Cubic Tm2Mn2O7 from first principles

The starting structure is Materials Project mp-755041.

VASP relaxed the atoms and the lattice in PBE+U, with PBE PAW potentials (O, Mn_pv, Tm_3), a 520 eV cutoff, Gaussian smearing of 0.05 eV, U = 3.9 eV on Mn d and 4×4×4 k-points along the computed cell's own vectors. r2SCAN was run once at that geometry, with no U, from the same starting spins. The spins are collinear and spin–orbit coupling is left out, so no moment has an orbital part. An atom's moment is the part within a sphere round it, so the atoms' moments needn't add up to the cell's. In a test, such moments on V to Ni lay typically 0.2 to 0.4 μB from measured ordered moments. In a test, a search of spin orders like the one below ended with antiparallel spins for three in four known antiferromagnets, and with parallel ones for seven in eight ferromagnets.

Computing times, on virtual CPUs of a shared Intel Xeon server
Method | k-points | Work | Runs | Total CPU time
PBE+U (VASP) | 4×4×4 | 1 cell of 22 atoms, relaxed | 3 | 45 min
r2SCAN (VASP) | 4×4×4 | 1 cell of 22 atoms, fixed geometry | 1 | 23 min
A total includes any relaxation, mostly from another method's geometry, and further runs for band edges, spin states, other properties or references, whose cells and meshes can differ.

The 4f electrons of Tm are frozen in the core, as in Tm³⁺, so no computed moment includes theirs. By Hund's rules the free ion has 7 μB, from spin and orbit together, and a crystal's field can lower that. The PBE+U formation energy is against the pure elements, each relaxed by the same method but with no U on Mn. It includes the fitted corrections of Wang et al. (2021) that the Materials Project uses: −0.687 eV for each O and −1.668 eV for each Mn. In a test on known compounds, such values lay typically 0.05 eV per atom from measured enthalpies, and over 0.18 in one case of ten. It doesn't show whether the crystal is stable against other compounds.

The crystal is cubic (Fd-3m). Its 22-atom cell in POSCAR format:
Tm2Mn2O7
1.0
0 4.9688 4.9688
4.9688 0 4.9688
4.9688 4.9688 0
O Mn Tm
14 4 4
Direct
0.293 0.707 0.707
0.543 0.957 0.957
0.707 0.707 0.293
0.293 0.293 0.707
0 0 0
0.293 0.707 0.293
0.707 0.293 0.707
0.957 0.543 0.957
0.543 0.543 0.957
0.957 0.957 0.543
0.25 0.25 0.25
0.543 0.957 0.543
0.707 0.293 0.293
0.957 0.543 0.543
0.625 0.625 0.625
0.125 0.625 0.625
0.625 0.625 0.125
0.625 0.125 0.625
0.125 0.625 0.125
0.125 0.125 0.625
0.625 0.125 0.125
0.125 0.125 0.125

Spin moments in μB, without the 4f electrons of Tm, in the same order of atoms:
PBE+U: −0.08 −0.08 −0.08 −0.08 −0.01 −0.08 −0.08 −0.08 −0.08 −0.08 −0.01 −0.08 −0.08 −0.08 3.18 3.18 3.18 3.18 0.04 0.04 0.04 0.04
r2SCAN: −0.02 −0.02 −0.02 −0.02 0.00 −0.02 −0.02 −0.02 −0.02 −0.02 0.00 −0.02 −0.02 −0.02 2.96 2.96 2.96 2.96 0.05 0.05 0.05 0.05

Net spin moment of the 22-atom cell, without the 4f electrons of Tm: PBE+U gives 12.00 μB, r2SCAN gives 12.00 μB
Formation energy: PBE+U gives −2.934 eV/atom
Volume: PBE+U gives 11.15 Å³ per atom

In PBE+U the state given has parallel spins, and a gap at the computed k-points. Its spins started with sizes of 5 μB on Mn. The crystal was first relaxed from a start with parallel spins, and two other patterns of signs were then tried at that geometry. The first state is the one given. The nearest other had antiparallel spins that don't cancel, with a net moment of 6.00 μB for this cell, and lay 17 meV per atom of Mn above it. An order that wasn't tried may lie lower. The relaxation kept the symmetry of the atoms and their starting spins. Any distortions of under 0.02 Å were then averaged out.

The measured lattice constant a is 9.84959 Å at 30 K (Pomjakushina et al., 2015; the middle of 3 reports), while PBE+U gives 9.938 Å. The measured saturation moment per atom is 0.8636 μB at 5 K (Karoblis et al., 2023; it includes the orbital moment).